Relaxed structures: BaInSb

In BaInSb, one Sb atom in 8 was replaced by Si, Ge or Bi. All runs used one cell of 24 atoms, in which the atoms and the lattice relaxed.

BaInSb (Pnma), relaxed in PBEsol:
{"group": "Pnma", "cell": {"a": 8.247, "b": 5.168, "c": 9.933}, "sites": [["Ba", "4c", 0.1378, 0.25, 0.1675], ["In", "4c", 0.0081, 0.75, 0.4314], ["Sb", "4c", 0.1521, 0.25, 0.8267]]}

Si substituting for Sb in BaInSb (Pnma), 1 in 8, relaxed in r2SCAN:
24
Lattice="-8.3766 5.1695 0.036 8.3766 5.1695 -0.036 0.0434 -5.1695 -10.0756" pbc="T T T"
In 4.157 1.292 -9.382
In -4.053 1.292 -9.171
Ba -1.116 -1.26 -8.401
Ba -1.116 3.845 -8.401
Sb -7.006 1.292 -8.258
Sb 1.348 1.292 -8.3
Si -2.881 1.292 -6.793
Sb 5.544 1.292 -6.832
Ba 3.131 -1.319 -6.699
Ba 3.131 3.904 -6.699
In -0.305 1.292 -5.891
In -0.017 6.462 -5.742
In 0.072 -1.239 -4.353
In 0.072 3.824 -4.353
Ba -3.048 1.292 -3.48
Ba -3.035 6.462 -3.367
Sb 2.887 3.868 -3.271
Sb -5.489 3.886 -3.235
Sb -1.295 3.859 -1.78
Sb 7.082 3.895 -1.816
Ba 1.135 6.462 -1.663
Ba 1.159 1.292 -1.619
In 4.27 3.844 -0.719
In -4.107 3.911 -0.683

Si substituting for Sb in BaInSb (Pnma), 1 in 8, relaxed in PBEsol:
24
Lattice="-8.2073 5.0991 0.0294 8.2073 5.0991 -0.0294 0.0351 -5.0991 -9.9372" pbc="T T T"
In 4.085 1.275 -9.257
In -3.985 1.275 -9.058
Ba -1.13 -1.239 -8.266
Ba -1.13 3.789 -8.266
Sb -6.903 1.275 -8.184
Sb 1.292 1.275 -8.214
Si -2.861 1.275 -6.676
Sb 5.4 1.275 -6.702
Ba 3.033 -1.304 -6.622
Ba 3.033 3.853 -6.622
In -0.288 1.275 -5.804
In -0.007 6.374 -5.655
In 0.06 -1.223 -4.296
In 0.06 3.772 -4.296
Ba -2.958 1.275 -3.427
Sb 2.856 3.817 -3.254
Ba -2.941 6.374 -3.304
Sb -5.351 3.832 -3.224
Sb 6.965 3.846 -1.753
Sb -1.243 3.803 -1.724
Ba 1.14 6.374 -1.655
Ba 1.164 1.275 -1.618
In 4.168 3.788 -0.7
In -4.039 3.86 -0.671

Si substituting for Sb in BaInSb (Pnma), 1 in 8, relaxed in HSE06:
24
Lattice="-8.3481 5.1559 0.0312 8.3481 5.1559 -0.0312 0.0374 -5.1559 -10.0859" pbc="T T T"
In 4.145 1.289 -9.38
In -4.045 1.289 -9.179
Ba -1.114 -1.253 -8.416
Ba -1.114 3.831 -8.416
Sb -6.98 1.289 -8.27
Sb 1.347 1.289 -8.305
Si -2.873 1.289 -6.801
Sb 5.528 1.289 -6.837
Ba 3.125 -1.318 -6.693
Ba 3.125 3.896 -6.693
In -0.298 1.289 -5.905
In -0.014 6.445 -5.755
In 0.063 -1.235 -4.353
In 0.063 3.813 -4.353
Ba -3.046 1.289 -3.5
Ba -3.034 6.445 -3.382
Sb 2.87 3.861 -3.268
Sb -5.478 3.873 -3.237
Sb -1.298 3.849 -1.786
Sb 7.05 3.885 -1.817
Ba 1.124 6.445 -1.656
Ba 1.149 1.289 -1.614
In 4.25 3.833 -0.723
In -4.098 3.901 -0.692

Ge substituting for Sb in BaInSb (Pnma), 1 in 8, relaxed in r2SCAN:
24
Lattice="-8.3849 5.1701 0.0236 8.3849 5.1701 -0.0236 0.0284 -5.1701 -10.0815" pbc="T T T"
In 4.15 1.293 -9.383
In -4.085 1.293 -9.204
Ba -1.131 -1.258 -8.407
Ba -1.131 3.843 -8.407
Sb -7.029 1.293 -8.28
Sb 1.337 1.293 -8.306
Ge -2.917 1.293 -6.771
Sb 5.536 1.293 -6.83
Ba 3.114 -1.315 -6.7
Ba 3.114 3.9 -6.7
In -0.282 1.293 -5.881
In -0.03 6.463 -5.751
In 0.073 -1.245 -4.352
In 0.073 3.83 -4.352
Ba -3.048 1.293 -3.476
Ba -3.042 6.463 -3.375
Sb 2.89 3.873 -3.27
Sb -5.495 3.882 -3.246
Sb -1.296 3.864 -1.781
Sb 7.088 3.891 -1.804
Ba 1.135 6.463 -1.662
Ba 1.157 1.293 -1.627
In 4.272 3.846 -0.718
In -4.113 3.909 -0.694

Ge substituting for Sb in BaInSb (Pnma), 1 in 8, relaxed in PBEsol:
24
Lattice="-8.2176 5.1004 0.0178 8.2176 5.1004 -0.0178 0.0214 -5.1004 -9.9423" pbc="T T T"
In 4.079 1.275 -9.257
In -4.015 1.275 -9.088
Ba -1.143 -1.24 -8.272
Ba -1.143 3.79 -8.272
Sb -6.926 1.275 -8.205
Sb 1.281 1.275 -8.22
Sb 5.394 1.275 -6.701
Ba 3.015 -1.298 -6.624
Ge -2.899 1.275 -6.65
Ba 3.015 3.848 -6.624
In -0.265 1.275 -5.792
In -0.02 6.376 -5.664
In 0.062 -1.229 -4.295
In 0.062 3.779 -4.295
Ba -2.957 1.275 -3.415
Sb 2.861 3.822 -3.253
Ba -2.949 6.376 -3.312
Sb -5.356 3.828 -3.235
Sb -1.244 3.81 -1.725
Sb 6.974 3.841 -1.743
Ba 1.142 6.376 -1.655
Ba 1.163 1.275 -1.627
In 4.172 3.792 -0.699
In -4.045 3.859 -0.681

Ge substituting for Sb in BaInSb (Pnma), 1 in 8, relaxed in HSE06:
24
Lattice="-8.3586 5.1592 0.0181 8.3586 5.1592 -0.0181 0.0217 -5.1592 -10.0898" pbc="T T T"
In 4.139 1.29 -9.379
In -4.076 1.29 -9.211
Ba -1.126 -1.256 -8.422
Ba -1.126 3.836 -8.422
Sb -7.004 1.29 -8.29
Sb 1.335 1.29 -8.31
Ge -2.909 1.29 -6.777
Sb 5.521 1.29 -6.833
Ba 3.106 -1.311 -6.694
Ba 3.106 3.891 -6.694
In -0.277 1.29 -5.892
In -0.028 6.449 -5.761
In 0.064 -1.241 -4.353
In 0.064 3.82 -4.353
Ba -3.048 1.29 -3.487
Ba -3.044 6.449 -3.389
Sb 2.873 3.867 -3.267
Sb -5.485 3.872 -3.249
Sb -1.3 3.857 -1.788
Sb 7.058 3.882 -1.806
Ba 1.124 6.449 -1.657
Ba 1.147 1.29 -1.622
In 4.253 3.838 -0.721
In -4.106 3.901 -0.703

Bi substituting for Sb in BaInSb (Pnma), 1 in 8, relaxed in r2SCAN:
24
Lattice="-8.4652 5.2414 -0.0139 8.4652 5.2414 0.0139 -0.0167 -5.2414 -10.0868" pbc="T T T"
In -4.344 1.31 -9.42
In 4.132 1.31 -9.385
Ba -1.136 -1.323 -8.427
Ba -1.136 3.944 -8.427
Sb -7.153 1.31 -8.322
Sb 1.304 1.31 -8.315
Bi -2.937 1.31 -6.787
Sb 5.539 1.31 -6.825
Ba 3.07 -1.29 -6.71
Ba 3.07 3.911 -6.71
In -0.048 1.31 -5.729
In -0.098 6.552 -5.75
In 0.086 -1.313 -4.343
In 0.086 3.933 -4.343
Ba -3.111 6.552 -3.382
Ba -3.114 1.31 -3.32
Sb -5.556 3.927 -3.269
Sb 2.91 3.935 -3.255
Sb -1.322 3.94 -1.787
Sb 7.143 3.922 -1.774
Ba 1.125 1.31 -1.683
Ba 1.123 6.552 -1.676
In -4.151 3.933 -0.709
In 4.314 3.929 -0.695

Bi substituting for Sb in BaInSb (Pnma), 1 in 8, relaxed in PBEsol:
24
Lattice="-8.2644 5.1775 -0.0123 8.2644 5.1775 0.0123 -0.0146 -5.1775 -9.9452" pbc="T T T"
In -4.223 1.294 -9.294
In 4.046 1.294 -9.26
Ba -1.146 -1.309 -8.293
Ba -1.146 3.898 -8.293
Sb -7.014 1.294 -8.238
Sb 1.235 1.294 -8.231
Bi -2.902 1.294 -6.655
Sb 5.373 1.294 -6.695
Ba 2.96 -1.272 -6.634
Ba 2.96 3.861 -6.634
In -0.08 6.472 -5.664
In -0.028 1.294 -5.638
In 0.069 -1.298 -4.289
In 0.069 3.887 -4.289
Ba -2.998 1.294 -3.253
Sb -5.387 3.877 -3.258
Ba -3.002 6.472 -3.318
Sb 2.878 3.889 -3.246
Ba 1.137 1.294 -1.678
Sb -1.255 3.894 -1.728
Sb 7.009 3.872 -1.716
Ba 1.137 6.472 -1.669
In -4.066 3.884 -0.692
In 4.198 3.883 -0.68

Bi substituting for Sb in BaInSb (Pnma), 1 in 8, relaxed in PBE0:
24
Lattice="-8.433 5.2247 -0.045 8.433 5.2247 0.045 -0.0538 -5.2247 -10.0258" pbc="T T T"
In -4.33 1.306 -9.383
In 4.111 1.306 -9.32
Ba -1.147 -1.32 -8.358
Ba -1.147 3.932 -8.358
Sb -7.145 1.306 -8.307
Sb 1.282 1.306 -8.27
Bi -2.938 1.306 -6.751
Sb 5.505 1.306 -6.759
Ba 3.048 -1.286 -6.682
Ba 3.048 3.898 -6.682
In -0.05 1.306 -5.689
In -0.099 6.531 -5.708
In 0.051 -1.307 -4.324
In 0.051 3.92 -4.324
Ba -3.13 1.306 -3.285
Sb -5.56 3.916 -3.274
Ba -3.124 6.531 -3.35
Sb 2.874 3.921 -3.229
Sb -1.336 3.926 -1.772
Ba 1.101 1.306 -1.691
Sb 7.097 3.911 -1.727
Ba 1.096 6.531 -1.684
In -4.169 3.92 -0.714
In 4.264 3.917 -0.669

Bi substituting for Sb in BaInSb (Pnma), 1 in 8, relaxed in HSE06:
24
Lattice="-8.4109 5.251 -0.0336 8.4109 5.251 0.0336 -0.0402 -5.251 -10.0454" pbc="T T T"
In -4.303 1.313 -9.397
In 4.116 1.313 -9.344
Ba -1.128 -1.326 -8.389
Ba -1.128 3.951 -8.389
Sb -7.122 1.313 -8.311
Sb 1.281 1.313 -8.284
Bi -2.927 1.313 -6.759
Sb 5.496 1.313 -6.779
Ba 3.047 -1.292 -6.687
Ba 3.047 3.917 -6.687
In -0.048 1.313 -5.704
In -0.097 6.564 -5.725
In 0.062 -1.315 -4.327
In 0.062 3.941 -4.327
Ba -3.112 6.564 -3.364
Ba -3.114 1.313 -3.299
Sb -5.536 3.934 -3.275
Sb 2.875 3.942 -3.241
Sb -1.322 3.947 -1.777
Ba 1.096 1.313 -1.68
Sb 7.089 3.929 -1.744
Ba 1.092 6.564 -1.673
In -4.16 3.94 -0.708
In 4.251 3.937 -0.675
